Relaxed structures: Sc4SnGeSe2

In Sc4SnGeSe2, every Sc atom was replaced by Y or Er. Each began in the structure of Sc4SnGeSe2, and the atoms and the lattice relaxed within its symmetry.

Sc4SnGeSe2 (P2/m), relaxed in vdW-DF3-opt2 (Quantum ESPRESSO):
{"group": "P2/m", "cell": {"a": 6.77, "b": 3.87, "c": 6.897, "beta": 108.87}, "sites": [["Ge", "1a", 0, 0, 0], ["Sc", "2m", 0.237, 0, 0.7446], ["Sc", "2n", 0.2377, 0.5, 0.2444], ["Se", "1f", 0, 0.5, 0.5], ["Se", "1g", 0.5, 0, 0.5], ["Sn", "1e", 0.5, 0.5, 0]]}

Sc4SnGeSe2 (P2/m), relaxed in LDA (GPAW):
{"group": "P2/m", "cell": {"a": 6.638, "b": 3.8, "c": 6.812, "beta": 108.74}, "sites": [["Ge", "1a", 0, 0, 0], ["Sc", "2m", 0.2366, 0, 0.7413], ["Sc", "2n", 0.2391, 0.5, 0.248], ["Se", "1f", 0, 0.5, 0.5], ["Se", "1g", 0.5, 0, 0.5], ["Sn", "1e", 0.5, 0.5, 0]]}

Sc4SnGeSe2 (P2/m), relaxed in LAK (VASP):
{"group": "P2/m", "cell": {"a": 6.923, "b": 3.946, "c": 7.051, "beta": 108.88}, "sites": [["Ge", "1a", 0, 0, 0], ["Sc", "2m", 0.237, 0, 0.7477], ["Sc", "2n", 0.2361, 0.5, 0.2405], ["Se", "1f", 0, 0.5, 0.5], ["Se", "1g", 0.5, 0, 0.5], ["Sn", "1e", 0.5, 0.5, 0]]}

Sc4SnGeSe2 (P2/m), relaxed in AM05 (SIESTA):
{"group": "P2/m", "cell": {"a": 6.753, "b": 3.853, "c": 6.918, "beta": 108.71}, "sites": [["Ge", "1a", 0, 0, 0], ["Sc", "2m", 0.2367, 0, 0.7444], ["Sc", "2n", 0.2375, 0.5, 0.2442], ["Se", "1f", 0, 0.5, 0.5], ["Se", "1g", 0.5, 0, 0.5], ["Sn", "1e", 0.5, 0.5, 0]]}

Y4SnGeSe2 (P2/m), relaxed in PBEsol (VASP):
{"group": "P2/m", "cell": {"a": 7.166, "b": 4.106, "c": 7.207, "beta": 109.17}, "sites": [["Ge", "1a", 0, 0, 0], ["Se", "1f", 0, 0.5, 0.5], ["Se", "1g", 0.5, 0, 0.5], ["Sn", "1e", 0.5, 0.5, 0], ["Y", "2m", 0.2394, 0, 0.7465], ["Y", "2n", 0.2393, 0.5, 0.2444]]}

Y4SnGeSe2 (P2/m), relaxed in vdW-DF3-opt2 (Quantum ESPRESSO):
{"group": "P2/m", "cell": {"a": 7.217, "b": 4.133, "c": 7.241, "beta": 109.21}, "sites": [["Ge", "1a", 0, 0, 0], ["Se", "1f", 0, 0.5, 0.5], ["Se", "1g", 0.5, 0, 0.5], ["Sn", "1e", 0.5, 0.5, 0], ["Y", "2m", 0.2401, 0, 0.7488], ["Y", "2n", 0.2388, 0.5, 0.2424]]}

Y4SnGeSe2 (P2/m), relaxed in LDA (GPAW):
{"group": "P2/m", "cell": {"a": 7.082, "b": 4.062, "c": 7.134, "beta": 109.15}, "sites": [["Ge", "1a", 0, 0, 0], ["Se", "1f", 0, 0.5, 0.5], ["Se", "1g", 0.5, 0, 0.5], ["Sn", "1e", 0.5, 0.5, 0], ["Y", "2m", 0.2396, 0, 0.7456], ["Y", "2n", 0.24, 0.5, 0.2458]]}

Y4SnGeSe2 (P2/m), relaxed in LAK (VASP):
{"group": "P2/m", "cell": {"a": 7.391, "b": 4.208, "c": 7.418, "beta": 109.12}, "sites": [["Ge", "1a", 0, 0, 0], ["Se", "1f", 0, 0.5, 0.5], ["Se", "1g", 0.5, 0, 0.5], ["Sn", "1e", 0.5, 0.5, 0], ["Y", "2m", 0.2402, 0, 0.7527], ["Y", "2n", 0.237, 0.5, 0.2378]]}

Y4SnGeSe2 (P2/m), relaxed in AM05 (SIESTA):
{"group": "P2/m", "cell": {"a": 7.187, "b": 4.115, "c": 7.237, "beta": 109.12}, "sites": [["Ge", "1a", 0, 0, 0], ["Se", "1f", 0, 0.5, 0.5], ["Se", "1g", 0.5, 0, 0.5], ["Sn", "1e", 0.5, 0.5, 0], ["Y", "2m", 0.24, 0, 0.7483], ["Y", "2n", 0.2388, 0.5, 0.2426]]}

Y4SnGeSe2 (P2/m), held on the lattice of Sc4SnGeSe2, relaxed in r2SCAN (VASP):
{"group": "P2/m", "cell": {"a": 6.852, "b": 3.919, "c": 6.95, "beta": 108.99}, "sites": [["Ge", "1a", 0, 0, 0], ["Se", "1f", 0, 0.5, 0.5], ["Se", "1g", 0.5, 0, 0.5], ["Sn", "1e", 0.5, 0.5, 0], ["Y", "2m", 0.2393, 0, 0.7444], ["Y", "2n", 0.2407, 0.5, 0.2474]]}

Y4SnGeSe2 (P2/m), held on the lattice of Sc4SnGeSe2, relaxed in PBEsol (VASP):
{"group": "P2/m", "cell": {"a": 6.728, "b": 3.847, "c": 6.891, "beta": 108.77}, "sites": [["Ge", "1a", 0, 0, 0], ["Se", "1f", 0, 0.5, 0.5], ["Se", "1g", 0.5, 0, 0.5], ["Sn", "1e", 0.5, 0.5, 0], ["Y", "2m", 0.2385, 0, 0.7407], ["Y", "2n", 0.2421, 0.5, 0.2513]]}
